Relaxed structures: Pt2ZnSn

Hydrostatic pressure was applied to Pt2ZnSn. The atoms and the lattice relaxed at each pressure.

Pt2ZnSn (F-43m), unstable to distortion according to a learned potential, relaxed in PBEsol (VASP):
{"group": "F-43m", "cell": {"a": 6.389}, "sites": [["Pt", "4a", 0, 0, 0], ["Pt", "4c", 0.25, 0.25, 0.25], ["Sn", "4b", 0, 0, 0.5], ["Zn", "4d", 0.25, 0.25, 0.75]]}

Pt2ZnSn (F-43m), unstable to distortion according to a learned potential, relaxed in PBE (Quantum ESPRESSO):
{"group": "F-43m", "cell": {"a": 6.484}, "sites": [["Pt", "4a", 0, 0, 0], ["Pt", "4c", 0.25, 0.25, 0.25], ["Sn", "4b", 0, 0, 0.5], ["Zn", "4d", 0.25, 0.25, 0.75]]}

Pt2ZnSn (F-43m), unstable to distortion according to a learned potential, relaxed in r2SCAN (GPAW):
{"group": "F-43m", "cell": {"a": 6.424}, "sites": [["Pt", "4a", 0, 0, 0], ["Pt", "4c", 0.25, 0.25, 0.25], ["Sn", "4b", 0, 0, 0.5], ["Zn", "4d", 0.25, 0.25, 0.75]]}

Pt2ZnSn (F-43m), unstable to distortion according to a learned potential, relaxed in rev-vdW-DF2 (CP2K):
{"group": "F-43m", "cell": {"a": 6.511}, "sites": [["Pt", "4a", 0, 0, 0], ["Pt", "4c", 0.25, 0.25, 0.25], ["Sn", "4b", 0, 0, 0.5], ["Zn", "4d", 0.25, 0.25, 0.75]]}

Pt2ZnSn (F-43m), at 4 GPa, relaxed in PBEsol (VASP):
{"group": "F-43m", "cell": {"a": 6.34}, "sites": [["Pt", "4a", 0, 0, 0], ["Pt", "4c", 0.25, 0.25, 0.25], ["Sn", "4b", 0, 0, 0.5], ["Zn", "4d", 0.25, 0.25, 0.75]]}

Pt2ZnSn (F-43m), at 4 GPa, relaxed in rev-vdW-DF2 (CP2K):
{"group": "F-43m", "cell": {"a": 6.453}, "sites": [["Pt", "4a", 0, 0, 0], ["Pt", "4c", 0.25, 0.25, 0.25], ["Sn", "4b", 0, 0, 0.5], ["Zn", "4d", 0.25, 0.25, 0.75]]}

Pt2ZnSn (F-43m), at 8 GPa, relaxed in PBEsol (VASP):
{"group": "F-43m", "cell": {"a": 6.295}, "sites": [["Pt", "4a", 0, 0, 0], ["Pt", "4c", 0.25, 0.25, 0.25], ["Sn", "4b", 0, 0, 0.5], ["Zn", "4d", 0.25, 0.25, 0.75]]}

Pt2ZnSn (F-43m), at 8 GPa, relaxed in rev-vdW-DF2 (CP2K):
{"group": "F-43m", "cell": {"a": 6.401}, "sites": [["Pt", "4a", 0, 0, 0], ["Pt", "4c", 0.25, 0.25, 0.25], ["Sn", "4b", 0, 0, 0.5], ["Zn", "4d", 0.25, 0.25, 0.75]]}

Pt2ZnSn (F-43m), at 12 GPa, relaxed in PBEsol (VASP):
{"group": "F-43m", "cell": {"a": 6.256}, "sites": [["Pt", "4a", 0, 0, 0], ["Pt", "4c", 0.25, 0.25, 0.25], ["Sn", "4b", 0, 0, 0.5], ["Zn", "4d", 0.25, 0.25, 0.75]]}

Pt2ZnSn (F-43m), at 12 GPa, relaxed in rev-vdW-DF2 (CP2K):
{"group": "F-43m", "cell": {"a": 6.356}, "sites": [["Pt", "4a", 0, 0, 0], ["Pt", "4c", 0.25, 0.25, 0.25], ["Sn", "4b", 0, 0, 0.5], ["Zn", "4d", 0.25, 0.25, 0.75]]}

Pt2ZnSn (F-43m), at 16 GPa, relaxed in PBEsol (VASP):
{"group": "F-43m", "cell": {"a": 6.22}, "sites": [["Pt", "4a", 0, 0, 0], ["Pt", "4c", 0.25, 0.25, 0.25], ["Sn", "4b", 0, 0, 0.5], ["Zn", "4d", 0.25, 0.25, 0.75]]}

Pt2ZnSn (F-43m), at 16 GPa, relaxed in PBE (Quantum ESPRESSO):
{"group": "F-43m", "cell": {"a": 6.29}, "sites": [["Pt", "4a", 0, 0, 0], ["Pt", "4c", 0.25, 0.25, 0.25], ["Sn", "4b", 0, 0, 0.5], ["Zn", "4d", 0.25, 0.25, 0.75]]}

Pt2ZnSn (F-43m), at 16 GPa, relaxed in r2SCAN (GPAW):
{"group": "F-43m", "cell": {"a": 6.25}, "sites": [["Pt", "4a", 0, 0, 0], ["Pt", "4c", 0.25, 0.25, 0.25], ["Sn", "4b", 0, 0, 0.5], ["Zn", "4d", 0.25, 0.25, 0.75]]}

Pt2ZnSn (F-43m), at 16 GPa, relaxed in rev-vdW-DF2 (CP2K):
{"group": "F-43m", "cell": {"a": 6.314}, "sites": [["Pt", "4a", 0, 0, 0], ["Pt", "4c", 0.25, 0.25, 0.25], ["Sn", "4b", 0, 0, 0.5], ["Zn", "4d", 0.25, 0.25, 0.75]]}
